Sc3Hf2TaIr6 (Cmmm)

Sc3Hf2TaIr6 was built from ScHfIr2 (P4/mmm) by replacing 33.3% of the Hf by Zr in an ordered pattern, then replacing Zr by Ta.

The geometry is from r2SCAN (our DFT code, 500 eV cutoff) under symmetry constraints. Values from the hybrid HSE06 (our DFT code), PBEsol (VASP) and LDA+SOC (our DFT code) follow a separate relaxation.

Computing times, on virtual CPUs of a shared AMD EPYC server
Method | k-points | One run
r2SCAN (our DFT code) | 8×8×5 | 2 min on 1 CPU
r2SCAN (VASP) | 8×8×5 | not given
PBEsol (VASP) | 8×8×5 | not given
LDA+SOC (our DFT code) | 8×8×5 | 2.1 min on 2 CPUs
r2SCAN+SOC (our DFT code) | 8×8×5 | 1.7 min on 4 CPUs
HSE06 (our DFT code) | 8×8×5 | 60 s on 16 CPUs
One run is the wall time to compute the 12-atom cell from scratch, at fixed geometry with those k-points, plus any analysis of its bands, orbitals and charges, which differs between methods.

HSE06 tends to make a metal's bands too wide and its moments too large, so a GGA is often nearer to measurement. The density of states is a broadened average over interpolated bands, and can be 20% or more from the value at the Fermi level itself.

data_Sc3Hf2TaIr6
_symmetry_space_group_name_H-M 'Cmmm'
_symmetry_Int_Tables_number 65
_cell_length_a 4.367
_cell_length_b 13.086
_cell_length_c 7.067
_cell_angle_alpha 90
_cell_angle_beta 90
_cell_angle_gamma 90
loop_
_atom_site_label
_atom_site_fract_x
_atom_site_fract_y
_atom_site_fract_z
Sc1 0 0 0
Sc2 0 0.3337 0
Ta1 0 0 0.5
Hf1 0 0.3336 0.5
Ir1 0 0.5 0.2593
Ir2 0 0.1646 0.256

At 0 K, the machine-learned potential MACE-MPA-0 finds a vibration that is very soft or unstable.

Property | r2SCAN | HSE06 | PBEsol | LDA+SOC
Formation energy (eV/atom) | −0.963 | −1.039 | −0.875 | −0.872
Volume per atom (Å³) | 16.83 | 16.79 | 16.47 | 16.07
Density of states within 0.4 eV of E_F (states/eV per atom) | 0.60 | 0.45 | 0.64 | 0.62

It has no band gap in r2SCAN. It has none in HSE06 either.